Relaxed structures: Sr2CoWO6

Films of Sr2CoWO6 with (100) faces were cut to different thicknesses. Each has the bulk's composition, and bare surfaces. The in-plane lattice was held at the bulk's, and all atoms relaxed.

Sr2CoWO6 (I4/m), spin-polarized, not the ground state, relaxed in r2SCAN:
{"group": "I4/m", "cell": {"a": 5.504, "c": 8.153}, "sites": [["Co", "2a", 0, 0, 0], ["O", "4e", 0, 0, 0.264], ["O", "8h", 0.2017, 0.7159, 0.5], ["Sr", "4d", 0, 0.5, 0.25], ["W", "2b", 0, 0, 0.5]]}

Sr2CoWO6 (I4/m), spin-polarized, not the ground state, relaxed in PBEsol:
{"group": "I4/m", "cell": {"a": 5.516, "c": 7.925}, "sites": [["Co", "2a", 0, 0, 0], ["O", "4e", 0, 0, 0.2572], ["O", "8h", 0.2071, 0.72, 0.5], ["Sr", "4d", 0, 0.5, 0.25], ["W", "2b", 0, 0, 0.5]]}

Sr2CoWO6 (I4/m), spin-polarized, not the ground state, relaxed in r2SCAN+rVV10:
{"group": "I4/m", "cell": {"a": 5.485, "c": 8.124}, "sites": [["Co", "2a", 0, 0, 0], ["O", "4e", 0, 0, 0.2633], ["O", "8h", 0.2014, 0.7148, 0.5], ["Sr", "4d", 0, 0.5, 0.25], ["W", "2b", 0, 0, 0.5]]}

The (100) surface of Sr2CoWO6 (I4/m), 5.5 Å film, spin-polarized, not the ground state, relaxed in r2SCAN:
20
Lattice="5.5037 0 0 0 8.153 0 0 0 18.1843" pbc="T T F"
O 1.577 0 6.399
O 4.385 0 6.921
O 4.43 4.077 7.113
Sr 0.112 2.056 7.543
Sr 0.112 6.097 7.543
W 2.757 0 7.692
Co 2.931 4.077 7.992
O 2.901 1.808 8.176
O 2.901 6.345 8.176
O 1.382 4.077 8.951
O 1.37 0 9.233
O 5.355 2.269 10.008
O 5.355 5.884 10.008
Co 5.324 0 10.193
W 5.499 4.077 10.492
Sr 2.64 2.02 10.641
Sr 2.64 6.133 10.641
O 3.826 0 11.072
O 3.871 4.077 11.263
O 1.175 4.077 11.785

The (100) surface of Sr2CoWO6 (I4/m), 5.5 Å film, spin-polarized, not the ground state, relaxed in PBEsol:
20
Lattice="5.5162 0 0 0 7.9251 0 0 0 18.1843" pbc="T T F"
O 1.579 0 6.414
O 4.397 0 6.873
O 4.43 3.963 7.114
Sr 0.139 1.989 7.561
Sr 0.139 5.936 7.561
W 2.789 0 7.691
Co 2.965 3.963 8.031
O 2.921 1.805 8.179
O 2.921 6.12 8.179
O 1.388 3.963 8.961
O 1.37 0 9.223
O 5.353 2.157 10.006
O 5.353 5.768 10.006
Co 5.309 0 10.153
W 5.485 3.963 10.494
Sr 2.619 1.974 10.623
Sr 2.619 5.951 10.623
O 3.844 0 11.071
O 3.878 3.963 11.311
O 1.179 3.963 11.771

The (100) surface of Sr2CoWO6 (I4/m), 5.5 Å film, spin-polarized, not the ground state, relaxed in r2SCAN+rVV10:
20
Lattice="5.4851 0 0 0 8.1221 0 0 0 18.1843" pbc="T T F"
O 1.587 0 6.401
O 4.39 0 6.933
O 4.428 4.061 7.118
Sr 0.133 2.048 7.547
Sr 0.133 6.074 7.547
W 2.76 0 7.7
Co 2.935 4.061 8.004
O 2.895 1.811 8.178
O 2.895 6.312 8.178
O 1.382 4.061 8.961
O 1.361 0 9.224
O 5.332 2.251 10.007
O 5.332 5.872 10.007
Co 5.292 0 10.181
W 5.467 4.061 10.484
Sr 2.609 2.013 10.638
Sr 2.609 6.109 10.638
O 3.8 0 11.067
O 3.838 4.061 11.251
O 1.155 4.061 11.783

The (100) surface of Sr2CoWO6 (I4/m), 8.3 Å film, spin-polarized, not the ground state, relaxed in r2SCAN:
30
Lattice="5.5037 0 0 0 8.153 0 0 0 20.9424" pbc="T T F"
O 1.42 0 6.502
O 4.278 4.077 6.633
Sr 5.45 2.187 7.485
Sr 5.45 5.966 7.485
Co 2.843 4.077 7.723
W 2.567 0 7.863
O 2.653 1.915 7.901
O 2.653 6.238 7.901
O 4.431 0 7.999
O 1.072 4.077 8.85
O 3.922 4.077 9.443
O 1.704 0 9.495
Co 0 0 10.471
O 0 2.113 10.471
Sr 2.752 2.169 10.471
W 0 4.077 10.471
O 0 6.04 10.471
Sr 2.752 5.984 10.471
O 3.8 0 11.447
O 1.581 4.077 11.5
O 4.432 4.077 12.092
O 1.073 0 12.944
O 2.85 1.915 13.042
O 2.85 6.238 13.042
W 2.936 0 13.079
Co 2.661 4.077 13.22
Sr 0.054 2.187 13.458
Sr 0.054 5.966 13.458
O 1.226 4.077 14.309
O 4.084 0 14.44

The (100) surface of Sr2CoWO6 (I4/m), 8.3 Å film, spin-polarized, not the ground state, relaxed in PBEsol:
30
Lattice="5.5162 0 0 0 7.9251 0 0 0 20.9424" pbc="T T F"
O 1.369 0 6.529
O 4.29 3.963 6.629
Sr 5.496 2.102 7.521
Sr 5.496 5.823 7.521
Co 2.893 3.963 7.735
W 2.576 0 7.862
O 2.673 1.907 7.865
O 2.673 6.018 7.865
O 4.446 0 8.059
O 1.11 3.963 8.86
O 3.937 3.963 9.414
O 1.712 0 9.48
Co 0 0 10.471
O 0 2.021 10.471
Sr 2.758 2.099 10.471
W 0 3.963 10.471
Sr 2.758 5.826 10.471
O 0 5.904 10.471
O 3.804 0 11.462
O 1.579 3.963 11.529
O 4.406 3.963 12.083
O 1.07 0 12.884
W 2.941 0 13.081
O 2.843 1.907 13.077
O 2.843 6.018 13.077
Co 2.623 3.963 13.207
Sr 0.02 2.102 13.422
Sr 0.02 5.823 13.422
O 1.226 3.963 14.313
O 4.148 0 14.413

The (100) surface of Sr2CoWO6 (I4/m), 8.3 Å film, spin-polarized, not the ground state, relaxed in r2SCAN+rVV10:
30
Lattice="5.4851 0 0 0 8.1221 0 0 0 20.9424" pbc="T T F"
O 1.408 0 6.536
O 4.283 4.061 6.635
Sr 5.442 2.174 7.508
Sr 5.442 5.948 7.508
Co 2.845 4.061 7.716
W 2.571 0 7.889
O 2.665 1.912 7.901
O 2.665 6.21 7.901
O 4.437 0 8.095
O 1.086 4.061 8.862
O 3.914 4.061 9.432
O 1.706 0 9.508
Co 0 0 10.471
O 0 2.1 10.471
Sr 2.743 2.168 10.471
W 0 4.061 10.471
O 0 6.022 10.471
Sr 2.743 5.954 10.471
O 3.779 0 11.434
O 1.571 4.061 11.511
O 4.399 4.061 12.08
O 1.048 0 12.848
O 2.82 1.912 13.041
O 2.82 6.21 13.041
W 2.914 0 13.054
Co 2.64 4.061 13.227
Sr 0.043 2.174 13.434
Sr 0.043 5.948 13.434
O 1.202 4.061 14.308
O 4.077 0 14.407

The (100) surface of Sr2CoWO6 (I4/m), 11.0 Å film, spin-polarized, not the ground state, relaxed in r2SCAN:
40
Lattice="5.5037 0 0 0 8.153 0 0 0 23.7005" pbc="T T F"
O 1.398 0 6.349
O 4.232 4.077 6.673
Sr 5.411 2.171 7.409
Sr 5.411 5.982 7.409
O 4.34 0 7.559
W 2.512 0 7.72
Co 2.786 4.077 7.754
O 2.582 1.915 7.907
O 2.582 6.238 7.907
O 0.979 4.077 8.852
O 1.602 0 9.356
O 3.789 4.077 9.546
O 5.431 2.122 10.426
W 5.428 4.077 10.418
O 5.431 6.032 10.426
Sr 2.655 2.042 10.501
Sr 2.655 6.111 10.501
Co 5.499 0 10.57
O 3.821 0 11.555
O 1.492 4.077 11.554
O 1.26 0 12.147
O 4.435 4.077 12.146
Co 2.757 4.077 13.13
Sr 0.097 2.035 13.2
Sr 0.097 6.118 13.2
W 2.827 0 13.282
O 2.824 1.955 13.274
O 2.824 6.198 13.274
O 4.466 0 14.155
O 1.15 4.077 14.344
O 1.772 0 14.849
O 0.17 2.162 15.794
O 0.17 5.991 15.794
Co 5.47 0 15.946
W 0.24 4.077 15.981
O 3.916 4.077 16.141
Sr 2.844 1.905 16.292
Sr 2.844 6.248 16.292
O 4.024 0 17.027
O 1.353 4.077 17.352

The (100) surface of Sr2CoWO6 (I4/m), 11.0 Å film, spin-polarized, not the ground state, relaxed in PBEsol:
40
Lattice="5.5162 0 0 0 7.9251 0 0 0 23.7005" pbc="T T F"
O 1.366 0 6.382
O 4.222 3.963 6.663
O 4.353 0 7.427
Sr 5.457 2.094 7.473
Sr 5.457 5.831 7.473
W 2.542 0 7.71
Co 2.836 3.963 7.771
O 2.622 1.903 7.913
O 2.622 6.022 7.913
O 1.026 3.963 8.822
O 1.668 0 9.371
O 3.825 3.963 9.478
O 5.456 2.015 10.387
W 5.459 3.963 10.414
O 5.456 5.91 10.387
Sr 2.693 1.991 10.517
Sr 2.693 5.934 10.517
Co 0.031 0 10.589
O 3.872 0 11.634
O 1.497 3.963 11.553
O 1.261 0 12.147
O 4.402 3.963 12.066
Co 2.727 3.963 13.111
Sr 0.065 1.971 13.184
Sr 0.065 5.954 13.184
W 2.816 0 13.287
O 2.818 1.948 13.314
O 2.818 5.977 13.314
O 4.45 0 14.223
O 1.09 3.963 14.33
O 1.732 0 14.878
O 0.136 2.059 15.788
O 0.136 5.866 15.788
Co 5.438 0 15.929
W 0.216 3.963 15.991
Sr 2.817 1.868 16.227
Sr 2.817 6.057 16.227
O 3.922 3.963 16.274
O 4.053 0 17.037
O 1.392 3.963 17.319

The (100) surface of Sr2CoWO6 (I4/m), 11.0 Å film, spin-polarized, not the ground state, relaxed in r2SCAN+rVV10:
40
Lattice="5.4851 0 0 0 8.1221 0 0 0 23.7005" pbc="T T F"
O 1.416 0 6.377
O 4.237 4.061 6.683
Sr 5.418 2.164 7.438
Sr 5.418 5.958 7.438
O 4.363 0 7.675
W 2.525 0 7.755
Co 2.792 4.061 7.761
O 2.592 1.915 7.921
O 2.592 6.207 7.921
O 0.997 4.061 8.863
O 1.611 0 9.377
O 3.786 4.061 9.545
O 5.419 2.107 10.426
W 5.42 4.061 10.425
O 5.419 6.015 10.426
Sr 2.657 2.042 10.512
Sr 2.657 6.08 10.512
Co 5.474 0 10.553
O 3.806 0 11.561
O 1.498 4.061 11.56
O 1.244 0 12.14
O 4.422 4.061 12.14
Co 2.754 4.061 13.147
Sr 0.086 2.019 13.188
Sr 0.086 6.103 13.188
W 2.808 0 13.275
O 2.808 1.954 13.275
O 2.808 6.168 13.275
O 4.442 0 14.156
O 1.131 4.061 14.323
O 1.746 0 14.837
O 0.15 2.146 15.779
O 0.15 5.976 15.779
Co 5.435 0 15.939
W 0.217 4.061 15.945
O 3.864 4.061 16.025
Sr 2.809 1.897 16.263
Sr 2.809 6.225 16.263
O 3.99 0 17.018
O 1.326 4.061 17.323
